Crystal record: LaNiAs2 (P4/nmm)

LaNiAs2 was built from LaNiSb2 (P4/nmm) by replacing Sb by As.

Our DFT code relaxed the cell in r2SCAN, with our DFT code's soft PAW datasets, plane waves to 500 eV, Gaussian smearing of 0.1 eV. That geometry also served for the hybrid HSE06 (our DFT code). A copy was also relaxed with PBEsol (our DFT code) and the machine-learned potential MACE-MPA-0.

Computing times, on virtual CPUs of a shared AMD EPYC server
Method | k-points | One run
r2SCAN (our DFT code) | 9×9×4 | 58 s on 1 CPU
PBEsol (our DFT code) | 9×9×4 | 36 s on 1 CPU
MS2 (VASP) | 9×9×4 | not given
rMS-RPBEl (VASP) | 9×9×4 | not given
HSE06 (our DFT code) | 7×7×3 | 82 s on 4 CPUs
MACE-MPA-0 | n/a | under 1 s on 1 CPU
PBEsol+DMFT (w2dynamics) | 8×8×4 | not given
One run is the wall time to compute the 8-atom cell from scratch, at fixed geometry with those k-points, plus any analysis of its bands, orbitals and charges, which differs between methods. DMFT's k-points and times are for primitive cells, which can have fewer atoms, and one run covers its bands and all the iterations of its loop.

The properties listed below are for a state with no moment on Ni. HSE06 tends to make a metal's bands too wide and its moments too large, so a GGA is often nearer to measurement. The density of states is a broadened average over interpolated bands, and can be 20% or more from the value at the Fermi level itself.

Property | r2SCAN | HSE06 | PBEsol | MACE-MPA-0
Formation energy (eV/atom) | −1.007 | n/a | −0.934 | −0.929
Volume per atom (Å³) | 20.46 | n/a | 19.73 | 20.50
Density of states at E_F (states/eV per atom) | 0.72 | 0.53 | 0.75 | n/a
Highest phonon at Γ (cm⁻¹) | n/a | n/a | 243 | 216

It has no band gap in r2SCAN. It has none in HSE06 either. r2SCAN in the program GPAW has no result, as it didn't converge within the allowed steps. Dynamical mean-field theory (PBEsol+DMFT in w2dynamics; U = 8.5 eV and J = 0.93 eV on Ni d; a static U of 2 eV on As p; no 4f states) describes the paramagnet at 600 K. Such results depend on U and J, and some true Mott insulators stay metals. The paramagnet is a Fermi liquid. It has a mass enhancement of 1.2 and no large unscreened d moment.

At 0 K, PBEsol finds it unstable against strain.

{"space_group": "P4/nmm (No. 129, origin choice 1)", "abc_angstrom": [4.014, 4.014, 10.158], "angles": [90, 90, 90], "sites": [["Ni", "2a", 0, 0, 0], ["As", "2b", 0, 0, 0.5], ["As", "2c", 0, 0.5, 0.1229], ["La", "2c", 0.5, 0, 0.2588]]}